Relaxed structures: AgCoCl3

In AgCoCl3, every Ag atom was replaced by Li, Na, Cu or Au. Each began in the structure of AgCoCl3, and the atoms and the lattice relaxed within its symmetry.

AgCoCl3 (Cmc21), spin-polarized, relaxed in r2SCAN+D3(BJ) (VASP):
{"group": "Cmc2_1", "cell": {"a": 3.742, "b": 20.0, "c": 6.253}, "sites": [["Ag", "4a", 0, 0.1738, 0.0159], ["Cl", "4a", 0, 0.0536, 0.3363], ["Cl", "4a", 0, 0.291, 0.8173], ["Cl", "4a", 0, 0.3962, 0.3191], ["Co", "4a", 0, 0.3945, 0.9641]]}

AgCoCl3 (Cmc21), spin-polarized, relaxed in rev-vdW-DF2 (VASP):
{"group": "Cmc2_1", "cell": {"a": 3.71, "b": 20.134, "c": 6.243}, "sites": [["Ag", "4a", 0, 0.1761, 0.4926], ["Cl", "4a", 0, 0.0523, 0.1592], ["Cl", "4a", 0, 0.293, 0.6835], ["Cl", "4a", 0, 0.3969, 0.1783], ["Co", "4a", 0, 0.3954, 0.5338]]}

LiCoCl3 (Cmc21), spin-polarized, relaxed in rev-vdW-DF2 (VASP):
{"group": "Cmc2_1", "cell": {"a": 3.635, "b": 19.147, "c": 6.062}, "sites": [["Cl", "4a", 0, 0.0553, 0.3365], ["Cl", "4a", 0, 0.2835, 0.7936], ["Cl", "4a", 0, 0.3867, 0.3338], ["Co", "4a", 0, 0.3878, 0.9686], ["Li", "4a", 0, 0.1765, 0.0201]]}

NaCoCl3 (Cmc21), spin-polarized, relaxed in rev-vdW-DF2 (VASP):
{"group": "Cmc2_1", "cell": {"a": 3.792, "b": 19.757, "c": 6.419}, "sites": [["Cl", "4a", 0, 0.0562, 0.336], ["Cl", "4a", 0, 0.2893, 0.8157], ["Cl", "4a", 0, 0.3973, 0.3078], ["Co", "4a", 0, 0.3929, 0.9643], ["Na", "4a", 0, 0.1688, 0.0289]]}

CuCoCl3 (Cmc21), spin-polarized, unstable to distortion according to a learned potential, relaxed in rev-vdW-DF2 (VASP):
{"group": "Cmc2_1", "cell": {"a": 3.574, "b": 19.496, "c": 5.998}, "sites": [["Cl", "4a", 0, 0.05, 0.1437], ["Cl", "4a", 0, 0.288, 0.7053], ["Cl", "4a", 0, 0.3837, 0.1527], ["Co", "4a", 0, 0.3907, 0.5258], ["Cu", "4a", 0, 0.184, 0.5199]]}

AuCoCl3 (Cmc21), spin-polarized, unstable to distortion according to a learned potential, relaxed in rev-vdW-DF2 (VASP):
{"group": "Cmc2_1", "cell": {"a": 3.572, "b": 20.373, "c": 6.004}, "sites": [["Au", "4a", 0, 0.1778, 0.858], ["Cl", "4a", 0, 0.065, 0.3885], ["Cl", "4a", 0, 0.2917, 0.7915], ["Cl", "4a", 0, 0.4152, 0.3866], ["Co", "4a", 0, 0.3809, 0.028]]}

AuCoCl3 (Cmc21), held on the lattice of AgCoCl3, spin-polarized, relaxed in r2SCAN+D3(BJ) (VASP):
{"group": "Cmc2_1", "cell": {"a": 3.741, "b": 20.006, "c": 6.254}, "sites": [["Au", "4a", 0, 0.1818, 0.8775], ["Cl", "4a", 0, 0.0554, 0.387], ["Cl", "4a", 0, 0.2969, 0.8111], ["Cl", "4a", 0, 0.4062, 0.3679], ["Co", "4a", 0, 0.392, 0.0091]]}

AuCoCl3 (Cmc21), held on the lattice of AgCoCl3, spin-polarized, relaxed in rev-vdW-DF2 (VASP):
{"group": "Cmc2_1", "cell": {"a": 3.711, "b": 20.132, "c": 6.242}, "sites": [["Au", "4a", 0, 0.178, 0.8572], ["Cl", "4a", 0, 0.0639, 0.398], ["Cl", "4a", 0, 0.2933, 0.7971], ["Cl", "4a", 0, 0.4118, 0.3762], ["Co", "4a", 0, 0.3831, 0.0241]]}
